Relaxed structures: ZnTaVO6

In ZnTaVO6, every Ta atom was replaced by P or Nb. Each began in the structure of ZnTaVO6, and the atoms and the lattice relaxed within its symmetry.

ZnTaVO6 (Cm), relaxed in HSE06 (VASP):
{"group": "Cm", "cell": {"a": 9.566, "b": 3.684, "c": 6.513, "beta": 112.58}, "sites": [["O", "2a", 0.0199, 0, 0.7247], ["O", "2a", 0.1793, 0.5, 0.1151], ["O", "2a", 0.1953, 0.5, 0.5557], ["O", "2a", 0.3076, 0, 0.4253], ["O", "2a", 0.3488, 0, 0.9017], ["O", "2a", 0.479, 0.5, 0.298], ["Ta", "2a", 0.182, 0, 0.6392], ["V", "2a", 0.3165, 0.5, 0.3523], ["Zn", "2a", 0.4715, 0.5, 0.9879]]}

ZnTaVO6 (Cm), relaxed in r2SCAN-L (VASP):
{"group": "Cm", "cell": {"a": 9.562, "b": 3.692, "c": 6.5, "beta": 113.26}, "sites": [["O", "2a", 0.0158, 0, 0.7209], ["O", "2a", 0.1729, 0.5, 0.1084], ["O", "2a", 0.1939, 0.5, 0.5546], ["O", "2a", 0.3081, 0, 0.4254], ["O", "2a", 0.351, 0, 0.9078], ["O", "2a", 0.4804, 0.5, 0.2965], ["Ta", "2a", 0.1821, 0, 0.6408], ["V", "2a", 0.3164, 0.5, 0.3525], ["Zn", "2a", 0.4794, 0.5, 0.9929]]}

ZnVPO6 (Cm), unstable to distortion according to a learned potential, relaxed in PBEsol (Quantum ESPRESSO) (doubtful: two programs disagree under PBEsol):
{"group": "Cm", "cell": {"a": 9.442, "b": 3.537, "c": 6.349, "beta": 100.53}, "sites": [["O", "2a", 0.0748, 0, 0.7561], ["O", "2a", 0.1344, 0.5, 0.1303], ["O", "2a", 0.2419, 0.5, 0.5671], ["O", "2a", 0.2525, 0, 0.3699], ["O", "2a", 0.3625, 0, 0.8786], ["O", "2a", 0.4185, 0.5, 0.2739], ["P", "2a", 0.2662, 0.5, 0.314], ["V", "2a", 0.2301, 0, 0.6724], ["Zn", "2a", 0.019, 0, 0.0377]]}

ZnVPO6 (Cm), unstable to distortion according to a learned potential, relaxed in r2SCAN (VASP) (doubtful: two programs disagree under PBEsol):
{"group": "Cm", "cell": {"a": 9.425, "b": 3.543, "c": 6.341, "beta": 100.83}, "sites": [["O", "2a", 0.0736, 0, 0.7539], ["O", "2a", 0.1357, 0.5, 0.1316], ["O", "2a", 0.2415, 0.5, 0.5652], ["O", "2a", 0.2536, 0, 0.3697], ["O", "2a", 0.3624, 0, 0.8801], ["O", "2a", 0.418, 0.5, 0.2751], ["P", "2a", 0.2668, 0.5, 0.3147], ["V", "2a", 0.2296, 0, 0.6715], ["Zn", "2a", 0.0187, 0, 0.0382]]}

ZnVPO6 (Cm), unstable to distortion according to a learned potential, relaxed in r2SCAN-L (VASP):
{"group": "Cm", "cell": {"a": 9.431, "b": 3.56, "c": 6.35, "beta": 100.72}, "sites": [["O", "2a", 0.0711, 0, 0.7523], ["O", "2a", 0.1367, 0.5, 0.1297], ["O", "2a", 0.2409, 0.5, 0.5654], ["O", "2a", 0.2536, 0, 0.3699], ["O", "2a", 0.3603, 0, 0.8812], ["O", "2a", 0.4203, 0.5, 0.277], ["P", "2a", 0.2678, 0.5, 0.3143], ["V", "2a", 0.2284, 0, 0.6712], ["Zn", "2a", 0.0208, 0, 0.039]]}

ZnNbVO6 (Cm), unstable to distortion according to a learned potential, relaxed in PBEsol (Quantum ESPRESSO):
{"group": "Cm", "cell": {"a": 9.502, "b": 3.643, "c": 6.5, "beta": 113.15}, "sites": [["Nb", "2a", 0.1832, 0, 0.6454], ["O", "2a", 0.0174, 0, 0.7233], ["O", "2a", 0.1688, 0.5, 0.1074], ["O", "2a", 0.1929, 0.5, 0.5515], ["O", "2a", 0.3088, 0, 0.4243], ["O", "2a", 0.3518, 0, 0.9066], ["O", "2a", 0.4774, 0.5, 0.2936], ["V", "2a", 0.3142, 0.5, 0.3495], ["Zn", "2a", 0.4857, 0.5, 0.9985]]}

ZnNbVO6 (Cm), unstable to distortion according to a learned potential, relaxed in r2SCAN (VASP):
{"group": "Cm", "cell": {"a": 9.529, "b": 3.647, "c": 6.539, "beta": 113.09}, "sites": [["Nb", "2a", 0.1836, 0, 0.6468], ["O", "2a", 0.0182, 0, 0.7232], ["O", "2a", 0.1673, 0.5, 0.1076], ["O", "2a", 0.1938, 0.5, 0.5528], ["O", "2a", 0.3084, 0, 0.423], ["O", "2a", 0.3512, 0, 0.9059], ["O", "2a", 0.4761, 0.5, 0.2927], ["V", "2a", 0.3137, 0.5, 0.3483], ["Zn", "2a", 0.4878, 0.5, 0.9996]]}

ZnNbVO6 (Cm), unstable to distortion according to a learned potential, relaxed in r2SCAN-L (VASP):
{"group": "Cm", "cell": {"a": 9.55, "b": 3.665, "c": 6.532, "beta": 113.02}, "sites": [["Nb", "2a", 0.1832, 0, 0.6457], ["O", "2a", 0.0173, 0, 0.7227], ["O", "2a", 0.1689, 0.5, 0.1073], ["O", "2a", 0.1937, 0.5, 0.553], ["O", "2a", 0.3086, 0, 0.4238], ["O", "2a", 0.3507, 0, 0.9061], ["O", "2a", 0.4775, 0.5, 0.2937], ["V", "2a", 0.3143, 0.5, 0.3495], ["Zn", "2a", 0.4858, 0.5, 0.9984]]}
